Monoclinic PdPtGeSi from first principles

PdPtGeSi was modelled from Pt2GeSi (Pmn21; itself made from PtSi by substitution) by making a 1 + 1 superlattice of Pt and Pd (010) planes (on the ordered crystal's own axes).

The geometry is from PBEsol (420 eV cutoff) under symmetry constraints. Values from the machine-learned potential PET-OMat-S follow a separate relaxation.

Computing times, on virtual CPUs of a shared Intel Xeon (Granite Rapids) server
Method | k-points | One run
PBEsol | 10×7×6 | 4.1 min on 2 CPUs
r2SCAN+D3(BJ) | 10×7×6 | 6.3 min on 2 CPUs
PET-OMat-S | n/a | under 1 s on 1 CPU
One run is the wall time to compute the 8-atom cell from scratch, at fixed geometry with those k-points, plus any analysis of its bands, orbitals and charges, which differs between methods.

The density of states is a broadened average over interpolated bands, and can be 20% or more from the value at the Fermi level itself.

Property | PBEsol | PET-OMat-S
Formation energy (eV/atom) | −0.606 | −0.534
Volume per atom (Å³) | 15.37 | 15.99
Bulk modulus (GPa) | n/a | 143
Density of states within 0.4 eV of E_F (states/eV per atom) | 0.26 | n/a

It has no band gap in PBEsol.

At 0 K, PET-OMat-S finds no imaginary vibration in a supercell of 64 atoms.

The crystal is monoclinic, Pm (No. 6), with a = 5.682 Å, b = 3.576 Å, c = 6.052 Å, β = 90.1°. Its sites are Si 1b (0.064, 1/2, 0.916), 1a (0.930, 0, 0.418); Ge 1a (0.434, 0, 0.081), 1b (0.566, 1/2, 0.583); Pd 1b (0.238, 1/2, 0.311), 1a (0.245, 0, 0.688); Pt 1b (0.759, 1/2, 0.195), 1a (0.766, 0, 0.808).